Orthorhombic Mn2CoPb3 from first principles

Mn2CoPb3 was built from Mn2CoSn3 (Cmmm) by replacing Sn by Pb.

VASP relaxed the cell in PBEsol, with PBE PAW potentials (Mn_pv, Co, Pb_d), a 500 eV cutoff, Gaussian smearing of 0.1 eV. A copy was also relaxed with the machine-learned potential PET-OMat-S.

Computing times, on virtual CPUs of a shared Intel Xeon server
Method | k-points | One run
PBEsol (VASP) | 8×8×8 | not given
TASK (VASP) | 8×8×8 | not given
r2SCAN (VASP) | 8×8×8 | not given
PET-OMat-S | n/a | under 1 s on 1 CPU
PBEsol+DMFT (w2dynamics) | 8×8×8 | 10 min on 8 CPUs
One run is the wall time to compute the 6-atom cell from scratch, at fixed geometry with those k-points, plus any analysis of its bands, orbitals and charges, which differs between methods. DMFT's k-points and times are for primitive cells, which can have fewer atoms, and one run covers its bands and all the iterations of its loop.

The formation energy's elemental references include antiferromagnetic fcc Mn. The anisotropy is the energy with the spins across an axis, as a mean over such directions, less that with them along it. Here that axis is the orthorhombic axis of 9.39 Å. It is the spin-orbit part alone, with no dipolar or shape energy, for a perfectly ordered crystal at 0 K, from the magnetic force theorem on a finer k-mesh than the one listed (in the first method, 14×14×14). In tests on 17 metals, PBEsol gave the measured sign for 16, but came within a factor of two for only 10. Bulk Mn2CoPb3 was computed with parallel spins. At its relaxed geometry under PBEsol, one antiparallel start ends about 35 meV per magnetic atom higher, and no other order was tried.

data_Mn2CoPb3
_symmetry_space_group_name_H-M 'Cmmm'
_symmetry_Int_Tables_number 65
_cell_length_a 5.413
_cell_length_b 9.393
_cell_length_c 4.575
_cell_angle_alpha 90
_cell_angle_beta 90
_cell_angle_gamma 90
loop_
_atom_site_label
_atom_site_fract_x
_atom_site_fract_y
_atom_site_fract_z
Mn1 0.25 0.25 0
Co1 0 0 0
Pb1 0 0.5 0
Pb2 0 0.1657 0.5

Formation energy (eV/atom): PBEsol gives 0.325, PET-OMat-S gives 0.264
Spin moment per atom (μB): PBEsol gives 1.06
Volume per atom (Å³): PBEsol gives 19.38, PET-OMat-S gives 20.45
Magnetocrystalline anisotropy (positive for an easy axis), in meV/atom: PBEsol gives 0.691

It has no band gap in PBEsol, and the states at the Fermi level are mainly Mn d and Co d. In GPAW, PBEsol gives a spin moment per atom of 0.92 μB and a magnetocrystalline anisotropy (positive for an easy axis) of 0.582 meV/atom. r2SCAN in the program VASP disagrees on the spin moment per atom, giving 1.55 μB. TASK in the program VASP disagrees on the spin moment per atom, giving 1.52 μB. Dynamical mean-field theory (PBEsol+DMFT in w2dynamics; U = 7.3 eV and J = 0.88 eV on Co d; U = 6 eV and J = 0.76 eV on Mn d) describes the paramagnet at 600 K. Such results depend on U and J. The paramagnet is a bad metal, in which d electrons of Mn scatter too strongly to form quasiparticles, so it has no mass enhancement. It has unscreened d moments of up to 3.0 μB.

At 0 K, PET-OMat-S finds a vibration that is very soft or unstable. In PBEsol it is unstable against its elements.